Relaxed structures: Mg2SnSiN4

A uniaxial stress strained Mg2SnSiN4 along [100]. Positive strain is tensile. Indices refer to the conventional cell of the ordered crystal (I-42m). On the tetragonal axes of the simpler crystal in which Si and Sn aren't told apart, [100] is of the type <110>. The atoms and the rest of the lattice relaxed, so that the only stress is the imposed one.

Mg2SnSiN4 (I-42m), relaxed in r2SCAN+D3(BJ):
{"group": "I-42m", "cell": {"a": 4.496, "c": 9.444}, "sites": [["Mg", "4d", 0, 0.5, 0.25], ["N", "8i", 0.2197, 0.2197, 0.6136], ["Si", "2b", 0, 0, 0.5], ["Sn", "2a", 0, 0, 0]]}

Mg2SnSiN4 (I-42m), -1.5% uniaxial strain along [100], relaxed in r2SCAN:
{"group": "I222", "cell": {"a": 4.444, "b": 4.549, "c": 9.515}, "sites": [["Mg", "4j", 0, 0.5, 0.2498], ["N", "8k", 0.2191, 0.2201, 0.6134], ["Si", "2c", 0, 0, 0.5], ["Sn", "2a", 0, 0, 0]]}

Mg2SnSiN4 (I-42m), -1.5% uniaxial strain along [100], relaxed in PBEsol:
{"group": "I222", "cell": {"a": 4.44, "b": 4.547, "c": 9.552}, "sites": [["Mg", "4j", 0, 0.5, 0.2498], ["N", "8k", 0.2192, 0.2203, 0.6136], ["Si", "2c", 0, 0, 0.5], ["Sn", "2a", 0, 0, 0]]}

Mg2SnSiN4 (I-42m), -1.5% uniaxial strain along [100], relaxed in r2SCAN+D3(BJ):
{"group": "I222", "cell": {"a": 4.428, "b": 4.534, "c": 9.477}, "sites": [["Mg", "4j", 0, 0.5, 0.2498], ["N", "8k", 0.2191, 0.2201, 0.6136], ["Si", "2c", 0, 0, 0.5], ["Sn", "2a", 0, 0, 0]]}

Mg2SnSiN4 (I-42m), -3% uniaxial strain along [100], relaxed in r2SCAN:
{"group": "I222", "cell": {"a": 4.376, "b": 4.585, "c": 9.553}, "sites": [["Mg", "4j", 0, 0.5, 0.2496], ["N", "8k", 0.2185, 0.2205, 0.6134], ["Si", "2c", 0, 0, 0.5], ["Sn", "2a", 0, 0, 0]]}

Mg2SnSiN4 (I-42m), -3% uniaxial strain along [100], relaxed in PBEsol:
{"group": "I222", "cell": {"a": 4.373, "b": 4.586, "c": 9.588}, "sites": [["Mg", "4j", 0, 0.5, 0.2496], ["N", "8k", 0.2186, 0.2208, 0.6136], ["Si", "2c", 0, 0, 0.5], ["Sn", "2a", 0, 0, 0]]}

Mg2SnSiN4 (I-42m), -3% uniaxial strain along [100], relaxed in r2SCAN+D3(BJ):
{"group": "I222", "cell": {"a": 4.361, "b": 4.571, "c": 9.515}, "sites": [["Mg", "4j", 0, 0.5, 0.2496], ["N", "8k", 0.2185, 0.2206, 0.6137], ["Si", "2c", 0, 0, 0.5], ["Sn", "2a", 0, 0, 0]]}

Mg2SnSiN4 (I-42m), -4.5% uniaxial strain along [100], relaxed in r2SCAN:
{"group": "I222", "cell": {"a": 4.308, "b": 4.621, "c": 9.595}, "sites": [["Mg", "4j", 0, 0.5, 0.2494], ["N", "8k", 0.2179, 0.221, 0.6134], ["Si", "2c", 0, 0, 0.5], ["Sn", "2a", 0, 0, 0]]}

Mg2SnSiN4 (I-42m), -4.5% uniaxial strain along [100], relaxed in PBEsol:
{"group": "I222", "cell": {"a": 4.305, "b": 4.623, "c": 9.629}, "sites": [["Mg", "4j", 0, 0.5, 0.2494], ["N", "8k", 0.2179, 0.2213, 0.6136], ["Si", "2c", 0, 0, 0.5], ["Sn", "2a", 0, 0, 0]]}

Mg2SnSiN4 (I-42m), -4.5% uniaxial strain along [100], relaxed in r2SCAN+D3(BJ):
{"group": "I222", "cell": {"a": 4.293, "b": 4.607, "c": 9.557}, "sites": [["Mg", "4j", 0, 0.5, 0.2494], ["N", "8k", 0.2179, 0.2211, 0.6137], ["Si", "2c", 0, 0, 0.5], ["Sn", "2a", 0, 0, 0]]}

Mg2SnSiN4 (I-42m), -4.5% uniaxial strain along [100], other dimensions held, relaxed in r2SCAN:
{"group": "I222", "cell": {"a": 4.308, "b": 4.511, "c": 9.482}, "sites": [["Mg", "4j", 0, 0.5, 0.2496], ["N", "8k", 0.2185, 0.2207, 0.6142], ["Si", "2c", 0, 0, 0.5], ["Sn", "2a", 0, 0, 0]]}

Mg2SnSiN4 (I-42m), -4.5% uniaxial strain along [100], other dimensions held, relaxed in PBEsol:
{"group": "I222", "cell": {"a": 4.305, "b": 4.508, "c": 9.521}, "sites": [["Mg", "4j", 0, 0.5, 0.2496], ["N", "8k", 0.2185, 0.2209, 0.6144], ["Si", "2c", 0, 0, 0.5], ["Sn", "2a", 0, 0, 0]]}

Mg2SnSiN4 (I-42m), -4.5% uniaxial strain along [100], other dimensions held, relaxed in r2SCAN+D3(BJ):
{"group": "I222", "cell": {"a": 4.293, "b": 4.496, "c": 9.444}, "sites": [["Mg", "4j", 0, 0.5, 0.2496], ["N", "8k", 0.2185, 0.2207, 0.6145], ["Si", "2c", 0, 0, 0.5], ["Sn", "2a", 0, 0, 0]]}
